Hexagonal Tm2Mn12InSn11 from first principles

The starting structure is Materials Project mp-1217086.

Method
VASP relaxed the atoms and the lattice in PBE, with PBE PAW potentials (Mn_pv, In_d, Sn_d, Tm_3), a 520 eV cutoff, Gaussian smearing of 0.1 eV and 6×6×2 k-points along the computed cell's own vectors. The spins are collinear and spin–orbit coupling is left out, so no moment has an orbital part. An atom's moment is the part within a sphere round it, so the atoms' moments needn't add up to the cell's. In a test, such moments on V to Ni lay typically 0.2 to 0.4 μB from measured ordered moments. In a test, a search of spin orders like the one below ended with antiparallel spins for three in four known antiferromagnets, and with parallel ones for seven in eight ferromagnets.

Computing times, on virtual CPUs of a shared Intel Xeon server
Method | k-points | Work | Runs | Total CPU time
PBE (VASP) | 6×6×2 | 1 cell of 26 atoms, relaxed | 4 | 9.9 h
A total includes any relaxation, mostly from another method's geometry, and further runs for band edges, spin states, other properties or references, whose cells and meshes can differ.

The 4f electrons of Tm are frozen in the core, as in Tm³⁺, so no computed moment includes theirs. By Hund's rules the free ion has 7 μB, from spin and orbit together, and a crystal's field can lower that. The PBE formation energy is against the pure elements, each relaxed by the same method, and has no fitted corrections. In a test on known compounds, such values lay typically 0.05 eV per atom from measured enthalpies, and over 0.18 in one case of ten. It doesn't show whether the crystal is stable against other compounds.

Structure
The crystal is hexagonal (P-6m2). Its 26-atom cell in POSCAR format:
Tm2Mn12InSn11
1.0
5.4347 0 0
-2.7173 4.7066 0
0 0 18.0364
Mn In Sn Tm
12 1 11 2
Direct
0.3349 0.1675 0.6279
0.3332 0.1666 0.1253
0.8325 0.1675 0.6279
0.8334 0.1666 0.1253
0.8325 0.6651 0.6279
0.8334 0.6668 0.1253
0.3349 0.1675 0.3721
0.3332 0.1666 0.8747
0.8325 0.1675 0.3721
0.8334 0.1666 0.8747
0.8325 0.6651 0.3721
0.8334 0.6668 0.8747
0 0 0.5
0 0 0.2489
0 0 0.7511
0.6667 0.3333 0.7514
0.6667 0.3333 0.2486
0.3333 0.6667 0.5843
0.3333 0.6667 0.0839
0.3333 0.6667 0.4157
0.3333 0.6667 0.9161
0 0 0
0.6667 0.3333 0.5
0.6667 0.3333 0
0.3333 0.6667 0.7502
0.3333 0.6667 0.2498

Spin moments in μB, without the 4f electrons of Tm, in the same order of atoms:
PBE: 2.44 2.35 2.44 2.35 2.44 2.35 2.44 2.35 2.44 2.35 2.44 2.35 −0.11 −0.13 −0.13 −0.13 −0.13 −0.12 −0.12 −0.12 −0.12 −0.13 −0.15 −0.14 −0.38 −0.38

Results
Property | Method and value
Net spin moment of the 26-atom cell, without the 4f electrons of Tm | PBE gives 26.51 μB
Formation energy | PBE gives −0.103 eV/atom
Volume | PBE gives 17.74 Å³ per atom

In PBE the state given has antiparallel spins that don't cancel, and no gap or one of under 0.1 eV. Its spins started with sizes of 4 μB on Mn. The crystal was first relaxed from a start with parallel spins, and two other patterns of signs were then tried at that geometry. The first state is the one given. The nearest other had antiparallel spins that cancel, and lay 28 meV per atom of Mn above it. An order that wasn't tried may lie lower. The relaxation kept the symmetry of the atoms and their starting spins. Any distortions of under 0.02 Å were then averaged out.